Relaxed structures: Sn3GeO8

In Sn3GeO8, every Sn atom was replaced by Si, Zr or Hf. Each began in the structure of Sn3GeO8, and the atoms and the lattice relaxed within its symmetry.

Zr3GeO8 (C2/m), relaxed in PBEsol (Quantum ESPRESSO):
{"group": "C2/m", "cell": {"a": 9.404, "b": 6.34, "c": 4.765, "beta": 90.17}, "sites": [["Ge", "2a", 0, 0, 0], ["O", "4i", 0.1444, 0.5, 0.3237], ["O", "4i", 0.1499, 0, 0.2839], ["O", "8j", 0.0951, 0.2294, 0.815], ["Zr", "2b", 0, 0.5, 0], ["Zr", "4f", 0.25, 0.25, 0.5]]}

Hf3GeO8 (C2/m), relaxed in PBEsol (Quantum ESPRESSO):
{"group": "C2/m", "cell": {"a": 9.362, "b": 6.274, "c": 4.73, "beta": 90.21}, "sites": [["Ge", "2a", 0, 0, 0], ["Hf", "2b", 0, 0.5, 0], ["Hf", "4f", 0.25, 0.25, 0.5], ["O", "4i", 0.1455, 0.5, 0.321], ["O", "4i", 0.1499, 0, 0.2854], ["O", "8j", 0.0955, 0.2321, 0.8134]]}

Zr3GeO8 (C2/m), held on the lattice of Sn3GeO8, relaxed in PBEsol (Quantum ESPRESSO):
{"group": "C2/m", "cell": {"a": 9.313, "b": 6.282, "c": 4.712, "beta": 90.22}, "sites": [["Ge", "2a", 0, 0, 0], ["O", "4i", 0.1416, 0.5, 0.3286], ["O", "4i", 0.1478, 0, 0.2857], ["O", "8j", 0.097, 0.2289, 0.8179], ["Zr", "2b", 0, 0.5, 0], ["Zr", "4f", 0.25, 0.25, 0.5]]}
